Relaxed structures from a DFT study of As on In's site in ZnInGaO4 (R3m); ordered model, neutral

They can include metastable forms, forms that only their symmetry keeps from distorting, and reference structures, such as a clean host or a free molecule. Many lattices were held, and may come from another functional.

A supercell with the defect (1 As, 9 Ga, 8 In, 36 O and 9 Zn atoms), relaxed in r2SCAN:
63
Lattice="-4.9757 -8.6182 0 -9.9514 0 0 3.3171 -3.8303 -8.603" pbc="T T T"
Zn -9.945 -9.563 -8.597
Zn -3.328 -9.558 -8.58
Zn -4.967 -6.718 -8.58
Zn -1.625 -6.683 -8.596
Zn -3.304 -3.829 -8.597
O -8.281 -10.525 -8.057
O -4.985 -10.548 -8.058
O -1.67 -10.521 -8.061
O -6.653 -7.66 -8.058
O -3.293 -7.645 -8.054
O -4.972 -4.801 -8.061
O 1.667 -4.781 -8.058
O 0.035 -7.649 -8.022
O -1.632 -4.762 -8.021
Ga -11.613 -10.516 -6.068
Ga -8.289 -10.532 -6.084
Ga -4.977 -10.539 -6.077
O -9.942 -9.574 -6.123
O -6.626 -9.571 -6.082
O -3.344 -9.572 -6.14
Ga -9.947 -7.658 -6.068
Ga -6.639 -7.659 -6.076
Ga -3.315 -7.66 -6.078
O -4.985 -6.728 -6.14
O -1.657 -6.703 -6.094
Ga -8.257 -4.767 -6.099
Ga -4.962 -4.8 -6.067
Ga -1.654 -4.787 -6.068
O -6.617 -3.821 -6.106
O -3.31 -3.825 -6.122
O -8.287 -6.668 -6.024
O 0.034 -3.844 -6.024
O -11.649 -10.421 -4.162
O -4.899 -4.878 -4.16
O -9.971 -7.675 -4.119
O -3.325 -7.666 -4.133
O -6.636 -7.648 -4.105
O -1.68 -4.799 -4.119
O -3.316 -1.915 -4.14
O 0.01 -1.923 -4.106
O -8.211 -4.74 -4.046
In -13.263 -9.574 -3.062
In -6.645 -9.582 -3.057
In -8.332 -6.748 -3.064
In -4.971 -6.699 -3.061
In -10.01 -3.842 -3.064
In -9.979 -9.621 -3.044
In -11.636 -6.719 -3.038
As -6.811 -3.932 -2.97
In -3.37 -3.832 -3.044
O -11.626 -8.626 -1.967
O -8.287 -8.614 -1.997
O -4.971 -8.616 -1.993
O -9.96 -5.751 -2.006
O -3.331 -5.756 -1.967
O -6.726 -5.631 -2.002
O -8.241 -3.01 -2.002
O -1.652 -2.87 -1.996
O -4.85 -2.801 -1.916
Zn -14.908 -8.605 -0.012
Zn -8.286 -8.625 -0.035
Zn -9.952 -5.744 -0.027
Zn -1.662 -2.861 -0.035

A supercell with the defect (1 As, 25 Ga, 24 In, 100 O and 25 Zn atoms), relaxed in r2SCAN:
175
Lattice="-8.2929 -4.7879 8.603 0 9.5758 8.603 -8.2929 4.7879 -8.603" pbc="T T T"
Ga -9.92 3.848 -6.095
Ga -6.619 3.819 -6.068
O -8.281 4.795 -6.091
Ga -8.295 6.722 -6.068
O -6.546 3.749 -4.16
O -8.319 6.823 -4.161
O -9.879 3.872 -4.049
In -6.62 1.923 -3.073
In -3.324 1.922 -3.052
In -9.938 7.669 -3.073
In -8.29 10.524 -3.053
In -13.292 1.902 -3.03
In -9.985 1.878 -3.049
As -8.451 4.696 -2.988
In -11.659 4.778 -3.049
In -5.009 4.792 -3.045
In -6.647 7.629 -3.045
O -11.617 2.869 -1.997
O -4.982 2.86 -1.974
O -8.369 2.998 -2.008
O -9.882 5.617 -2.008
O -8.307 8.619 -1.973
O -6.525 5.808 -1.926
Zn -16.574 0.007 -0.006
Zn -6.628 0.004 -0.007
Zn -11.603 2.877 -0.013
Zn -8.286 2.899 0.01
Zn -4.972 2.87 -0.01
Zn -1.674 2.872 0.001
Zn -9.926 5.738 0.01
Zn -6.605 5.763 -0.001
Zn -8.294 8.623 -0.01
Zn -6.643 11.478 0.001
O -13.258 1.921 0.532
O -9.935 1.922 0.54
O -11.595 4.799 0.54
O -6.643 1.923 0.551
O -3.331 1.888 0.566
O -8.27 4.801 0.571
O -4.965 4.771 0.582
O -9.949 7.65 0.551
O -6.644 7.679 0.582
O -8.323 10.535 0.566
Ga -11.61 -0.956 2.53
Ga -8.291 -0.958 2.529
Ga -4.972 -0.962 2.53
O -13.256 0.01 2.469
O -9.947 0.004 2.498
O -6.629 0.001 2.511
Ga -13.26 1.92 2.514
Ga -9.946 1.919 2.526
Ga -6.635 1.915 2.534
Ga -3.319 1.904 2.535
O -14.912 2.878 2.469
O -11.598 2.88 2.484
O -8.288 2.878 2.511
O -4.975 2.86 2.536
O -1.689 2.881 2.485
Ga -14.926 4.787 2.53
Ga -11.604 4.791 2.526
Ga -8.281 4.795 2.541
Ga -4.97 4.783 2.539
Ga -1.666 4.792 2.522
O -13.263 5.747 2.498
O -9.945 5.748 2.511
O -3.321 5.749 2.522
O -6.624 5.751 2.531
Ga -13.268 7.662 2.529
Ga -9.952 7.661 2.534
Ga -6.636 7.668 2.539
Ga -3.32 7.659 2.528
O -11.606 8.623 2.511
O -8.304 8.626 2.537
O -4.974 8.613 2.522
Ga -11.612 10.539 2.53
Ga -8.303 10.538 2.535
Ga -4.975 10.525 2.522
O -6.643 11.461 2.486
O -3.294 -0.021 2.573
O -9.958 11.521 2.573
O -11.613 -0.953 4.48
O -8.3 -0.959 4.483
O -4.993 -0.97 4.487
O -13.262 1.919 4.457
O -9.952 1.918 4.476
O -6.638 1.911 4.491
O -3.308 1.898 4.506
O -14.924 4.783 4.48
O -11.608 4.786 4.476
O -8.291 4.789 4.49
O -4.974 4.782 4.495
O -1.666 4.803 4.476
O -13.273 7.655 4.483
O -9.957 7.66 4.491
O -6.638 7.665 4.495
O -3.32 7.659 4.485
O -11.629 10.524 4.487
O -8.303 10.55 4.506
O -4.967 10.519 4.476
In -1.659 8.618 5.547
In -8.304 -2.874 5.564
In -9.964 0 5.558
In -6.653 -0.001 5.567
In -11.622 2.866 5.554
In -8.3 2.871 5.561
In -4.979 2.873 5.563
In -13.275 5.734 5.558
In -9.956 5.74 5.561
In -6.635 5.745 5.565
In -3.315 5.745 5.555
In -14.934 8.609 5.564
In -11.621 8.603 5.566
In -8.295 8.616 5.564
In -4.975 8.62 5.556
O -9.961 -1.918 6.626
O -6.646 -1.915 6.627
O -11.606 0.955 6.614
O -8.301 0.958 6.621
O -4.98 0.957 6.627
O -13.269 3.835 6.614
O -9.957 3.827 6.619
O -6.635 3.829 6.624
O -3.299 3.809 6.619
O -14.934 6.696 6.626
O -11.614 6.695 6.621
O -8.295 6.703 6.624
O -4.974 6.704 6.626
O -1.659 6.704 6.612
O -13.274 9.565 6.627
O -9.955 9.572 6.627
O -6.643 9.602 6.619
O -3.317 9.575 6.612
Zn -6.638 -1.91 8.608
Zn -11.621 0.956 8.582
Zn -8.3 0.959 8.596
Zn -4.976 0.964 8.607
Zn -13.275 3.822 8.582
Zn -9.959 3.826 8.592
Zn -6.638 3.831 8.598
Zn -3.31 3.834 8.595
Zn -11.612 6.697 8.596
Zn -8.294 6.7 8.598
Zn -4.974 6.704 8.6
Zn -1.661 6.71 8.574
Zn -13.266 9.57 8.608
Zn -9.946 9.572 8.607
Zn -3.312 9.57 8.574
O -8.303 -2.869 9.162
O -9.959 0.006 9.154
O -6.636 0.013 9.153
O -11.616 2.87 9.159
O -8.296 2.876 9.159
O -4.971 2.883 9.158
O -13.267 5.736 9.154
O -9.95 5.741 9.159
O -6.631 5.747 9.162
O -3.307 5.752 9.167
O -14.929 8.608 9.162
O -11.6 8.61 9.154
O -8.282 8.617 9.159
O -4.965 8.624 9.167
O -1.657 8.619 9.154
O -8.294 0.956 11.111
Ga -8.295 2.87 11.131
O -9.954 3.829 11.12
O -6.635 3.829 11.114
Ga -9.955 5.745 11.131
Ga -6.639 5.743 11.136
O -11.612 6.703 11.112
O -8.294 6.703 11.114
O -4.979 6.701 11.116
O -8.292 2.87 13.085
O -9.954 5.748 13.085
O -6.643 5.74 13.09
O -8.298 4.785 15.226

A supercell with the defect (1 As, 9 Ga, 8 In, 36 O and 9 Zn atoms), relaxed in HSE06:
63
Lattice="-4.9688 -8.6062 0 -9.9376 0 0 3.3125 -3.825 -8.6122" pbc="T T T"
Zn -9.933 -9.551 -8.605
Zn -3.325 -9.545 -8.579
Zn -4.961 -6.711 -8.578
Zn -1.618 -6.671 -8.606
Zn -3.301 -3.825 -8.605
O -8.27 -10.512 -8.053
O -4.981 -10.535 -8.054
O -1.669 -10.51 -8.055
O -6.646 -7.651 -8.053
O -3.286 -7.633 -8.051
O -4.969 -4.795 -8.055
O 1.665 -4.775 -8.063
O 0.036 -7.64 -8.012
O -1.631 -4.754 -8.012
Ga -11.597 -10.501 -6.061
Ga -8.278 -10.518 -6.081
Ga -4.971 -10.525 -6.074
O -9.927 -9.561 -6.121
O -6.616 -9.558 -6.076
O -3.344 -9.558 -6.14
Ga -9.935 -7.649 -6.063
Ga -6.631 -7.649 -6.074
Ga -3.311 -7.65 -6.077
O -4.981 -6.724 -6.14
O -1.655 -6.694 -6.087
Ga -8.246 -4.761 -6.115
Ga -4.955 -4.794 -6.061
Ga -1.654 -4.781 -6.063
O -6.613 -3.818 -6.092
O -3.305 -3.818 -6.121
O -8.275 -6.654 -6.018
O 0.038 -3.84 -6.018
O -11.636 -10.381 -4.168
O -4.871 -4.887 -4.167
O -9.959 -7.665 -4.116
O -3.32 -7.655 -4.135
O -6.63 -7.636 -4.1
O -1.68 -4.794 -4.116
O -3.309 -1.911 -4.14
O 0.01 -1.924 -4.1
O -8.203 -4.735 -4.028
In -13.244 -9.558 -3.075
In -6.639 -9.571 -3.06
In -8.33 -6.747 -3.065
In -4.962 -6.691 -3.075
In -10.008 -3.84 -3.065
In -9.969 -9.615 -3.047
In -11.624 -6.712 -3.04
As -6.838 -3.948 -2.962
In -3.374 -3.827 -3.047
O -11.616 -8.616 -1.973
O -8.275 -8.6 -2.005
O -4.964 -8.603 -2.007
O -3.331 -5.752 -1.973
O -9.953 -5.747 -2.014
O -6.737 -5.613 -2.009
O -8.23 -3.028 -2.009
O -1.648 -2.866 -2.004
O -4.811 -2.778 -1.912
Zn -8.28 -8.613 -0.038
Zn -4.949 -8.593 -0.018
Zn -9.941 -5.739 -0.027
Zn -1.663 -2.862 -0.037

A supercell with the defect (1 As, 9 Ga, 8 In, 36 O and 9 Zn atoms), relaxed in PBEsol:
63
Lattice="-4.9748 -8.6167 0 -9.9497 0 0 3.3166 -3.8296 -8.5971" pbc="T T T"
O -8.29 -10.53 -8.041
O -4.974 -10.531 -8.042
O -1.663 -10.521 -8.046
O -6.634 -7.657 -8.041
O -3.315 -7.656 -8.031
O 0.002 -7.655 -8.038
O -4.97 -4.794 -8.045
O -1.655 -4.785 -8.038
O 1.655 -4.787 -8.044
Ga -11.612 -10.534 -6.066
Ga -8.294 -10.534 -6.066
Ga -4.977 -10.535 -6.065
O -9.952 -9.577 -6.082
O -6.635 -9.576 -6.078
O -3.323 -9.579 -6.08
Ga -9.952 -7.66 -6.066
Ga -6.636 -7.661 -6.065
Ga -3.32 -7.662 -6.063
O -8.294 -6.699 -6.067
O -4.981 -6.706 -6.079
O -1.661 -6.705 -6.082
Ga -8.285 -4.784 -6.07
Ga -4.979 -4.79 -6.066
Ga -1.66 -4.79 -6.066
O -6.633 -3.83 -6.114
O -3.32 -3.833 -6.08
O 0.002 -3.835 -6.066
O -9.956 -7.662 -4.11
O -6.636 -7.657 -4.102
O -3.321 -7.662 -4.109
O -8.258 -4.768 -4.096
O -4.989 -4.787 -4.11
O -1.663 -4.792 -4.11
O -6.64 -1.926 -4.112
O -3.32 -1.917 -4.107
O 0 -1.919 -4.102
In -13.265 -9.578 -3.042
In -9.956 -9.583 -3.043
In -6.635 -9.575 -3.034
In -11.613 -6.706 -3.035
In -8.299 -6.706 -3.045
In -4.976 -6.7 -3.042
In -9.957 -3.834 -3.044
As -6.653 -3.843 -3.012
In -3.326 -3.832 -3.042
O -11.609 -8.622 -1.978
O -8.294 -8.615 -1.98
O -4.97 -8.614 -1.977
O -9.948 -5.744 -1.982
O -6.646 -5.693 -1.988
O -3.321 -5.744 -1.978
O -8.256 -2.909 -1.988
O -4.996 -2.886 -1.979
O -1.658 -2.875 -1.979
Zn -14.921 -8.613 0.001
Zn -11.606 -8.616 -0.005
Zn -8.291 -8.615 -0.01
Zn -9.949 -5.743 -0.008
Zn -6.636 -5.734 -0.006
Zn -3.316 -5.741 -0.005
Zn -8.286 -2.876 -0.006
Zn -4.975 -2.871 -0.006
Zn -1.658 -2.87 -0.009
